Relaxed structures: MgY

A uniaxial stress strained MgY along [110]. Positive strain is tensile. The atoms and the rest of the lattice relaxed, so that the only stress is the imposed one.

MgY (Pm-3m), +0.8% uniaxial strain along [110], relaxed in PBEsol (our DFT code):
{"group": "Cmmm", "cell": {"a": 5.327, "b": 5.357, "c": 3.733}, "sites": [["Mg", "2c", 0, 0.5, 0.5], ["Y", "2a", 0, 0, 0]]}

MgY (Pm-3m), +0.8% uniaxial strain along [110], relaxed in AM05 (VASP):
{"group": "Cmmm", "cell": {"a": 5.342, "b": 5.372, "c": 3.742}, "sites": [["Mg", "2c", 0, 0.5, 0.5], ["Y", "2a", 0, 0, 0]]}

MgY (Pm-3m), +0.8% uniaxial strain along [110], relaxed in r2SCAN (our DFT code):
{"group": "Cmmm", "cell": {"a": 5.406, "b": 5.438, "c": 3.792}, "sites": [["Mg", "2c", 0, 0.5, 0.5], ["Y", "2a", 0, 0, 0]]}

MgY (Pm-3m), +1.6% uniaxial strain along [110], relaxed in PBEsol (our DFT code):
{"group": "Cmmm", "cell": {"a": 5.34, "b": 5.4, "c": 3.709}, "sites": [["Mg", "2c", 0, 0.5, 0.5], ["Y", "2a", 0, 0, 0]]}

MgY (Pm-3m), +1.6% uniaxial strain along [110], relaxed in AM05 (VASP):
{"group": "Cmmm", "cell": {"a": 5.356, "b": 5.414, "c": 3.717}, "sites": [["Mg", "2c", 0, 0.5, 0.5], ["Y", "2a", 0, 0, 0]]}

MgY (Pm-3m), +1.6% uniaxial strain along [110], relaxed in r2SCAN (our DFT code):
{"group": "Cmmm", "cell": {"a": 5.417, "b": 5.481, "c": 3.771}, "sites": [["Mg", "2c", 0, 0.5, 0.5], ["Y", "2a", 0, 0, 0]]}

MgY (Pm-3m), +2.4% uniaxial strain along [110], relaxed in PBEsol (our DFT code):
{"group": "Cmmm", "cell": {"a": 5.353, "b": 5.442, "c": 3.685}, "sites": [["Mg", "2c", 0, 0.5, 0.5], ["Y", "2a", 0, 0, 0]]}

MgY (Pm-3m), +2.4% uniaxial strain along [110], relaxed in AM05 (VASP):
{"group": "Cmmm", "cell": {"a": 5.371, "b": 5.457, "c": 3.693}, "sites": [["Mg", "2c", 0, 0.5, 0.5], ["Y", "2a", 0, 0, 0]]}

MgY (Pm-3m), +2.4% uniaxial strain along [110], relaxed in r2SCAN (our DFT code):
{"group": "Cmmm", "cell": {"a": 5.428, "b": 5.524, "c": 3.751}, "sites": [["Mg", "2c", 0, 0.5, 0.5], ["Y", "2a", 0, 0, 0]]}

MgY (Pm-3m), +2.4% uniaxial strain along [110], other dimensions held, relaxed in PBEsol (our DFT code):
{"group": "Cmmm", "cell": {"a": 5.315, "b": 5.442, "c": 3.758}, "sites": [["Mg", "2c", 0, 0.5, 0.5], ["Y", "2a", 0, 0, 0]]}

MgY (Pm-3m), +2.4% uniaxial strain along [110], other dimensions held, relaxed in AM05 (VASP):
{"group": "Cmmm", "cell": {"a": 5.329, "b": 5.457, "c": 3.768}, "sites": [["Mg", "2c", 0, 0.5, 0.5], ["Y", "2a", 0, 0, 0]]}

MgY (Pm-3m), +2.4% uniaxial strain along [110], other dimensions held, relaxed in r2SCAN (our DFT code):
{"group": "Cmmm", "cell": {"a": 5.394, "b": 5.524, "c": 3.814}, "sites": [["Mg", "2c", 0, 0.5, 0.5], ["Y", "2a", 0, 0, 0]]}
